Tetragonal Sc3Ir2Ga from first principles

This crystal was derived from Sc3Ir2Zn (P4/mmm) by replacing Zn by Ga.

The geometry is from r2SCAN (our DFT code, 500 eV cutoff) under symmetry constraints. Values from the hybrid HSE06 (our DFT code) follow a separate relaxation.

Computing times, on virtual CPUs of a shared AMD EPYC server
Method | k-points | One run
r2SCAN (our DFT code) | 11×11×4 | 35 s on 1 CPU
LAK (VASP) | 11×11×4 | not given
HSE06 (our DFT code) | 9×9×3 | 32 s on 4 CPUs
HISS (our DFT code) | 9×9×3 | 33 s on 4 CPUs
One run is the wall time to compute the 6-atom cell from scratch, at fixed geometry with those k-points, plus any analysis of its bands, orbitals and charges, which differs between methods.

A machine-learned potential finds that this structure, once disturbed, distorts and gains at least 6 meV per atom. The plasma energy is the unscreened one, from the bands' slopes on the Fermi surface, which was sampled on a fine grid of its own, and not on the k-mesh. It is not the plasmon's energy, which is shifted by transitions between bands. Among metals that have been measured, Drude fits to optical data mostly come within 10% of such values for simple and noble metals. They are up to about 40% lower for transition metals and their compounds, and lower still for strongly correlated ones. The mean over directions is a root mean square. Spin-orbit coupling can matter with Ir: in tests on metals with 5d elements, it lowered the plasma energy by 5% typically and 17% at most. The product ρλ of resistivity and mean free path follows from the Fermi surface alone, which was sampled on a fine grid of its own, and not on the k-mesh. It assumes one mean free path λ for all electrons, and gives neither ρ nor λ by itself. The smaller it is, the less resistivity a thin film's or wire's surfaces add. As a guide to real films it is rough: among metals that have been measured, fits to resistivity against thickness match it for some, and are larger for most, at times tenfold. The mean over directions is a harmonic one. Spin-orbit coupling can matter with Ir: in tests on W and Pt, it raised ρλ by 10 to 25%. HSE06 tends to make a metal's bands too wide and its moments too large, so a GGA is often nearer to measurement.

Method | Formation energy (eV/atom) | Volume per atom (Å³) | Drude plasma energy (mean over directions), in eV | Resistivity times mean free path, ρλ (mean over directions), in 10⁻¹⁶ Ω m²
r2SCAN | −0.990 | 17.22 | 3.41 | 21.4
HSE06 | −1.049 | 17.19 | n/a | n/a

It has no band gap in r2SCAN, and the states at the Fermi level are mainly Sc d and Ir d. It has none in HSE06 or HISS either.

At 0 K, HSE06 finds no imaginary vibration at the zone centre.

{"space_group": "P4/mmm (No. 123)", "abc_angstrom": [3.228, 3.228, 9.915], "angles": [90, 90, 90], "sites": [["Sc", "1a", 0, 0, 0], ["Sc", "2g", 0, 0, 0.3242], ["Ga", "1d", 0.5, 0.5, 0.5], ["Ir", "2h", 0.5, 0.5, 0.1654]]}